Relaxed structures: SnPb2CGe2

In SnPb2CGe2, every Sn atom was replaced by Nb or Ta. Each began in the structure of SnPb2CGe2, and the atoms and the lattice relaxed within its symmetry.

SnPb2CGe2 (P3m1), unstable to distortion according to a learned potential, relaxed in PBE (GPAW):
{"group": "P3m1", "cell": {"a": 3.662, "c": 13.272}, "sites": [["C", "1a", 0, 0, 0.1031], ["Ge", "1b", "1/3", "2/3", 0.8171], ["Ge", "1c", "2/3", "1/3", 0.3967], ["Pb", "1b", "1/3", "2/3", 0.0334], ["Pb", "1c", "2/3", "1/3", 0.6359], ["Sn", "1a", 0, 0, 0.2639]]}

TaPb2CGe2 (P3m1), unstable to distortion according to a learned potential, relaxed in PBE (GPAW):
{"group": "P3m1", "cell": {"a": 3.363, "c": 13.971}, "sites": [["C", "1a", 0, 0, 0.1216], ["Ge", "1b", "1/3", "2/3", 0.8113], ["Ge", "1c", "2/3", "1/3", 0.4065], ["Pb", "1b", "1/3", "2/3", 0.0323], ["Pb", "1c", "2/3", "1/3", 0.6184], ["Ta", "1a", 0, 0, 0.2601]]}
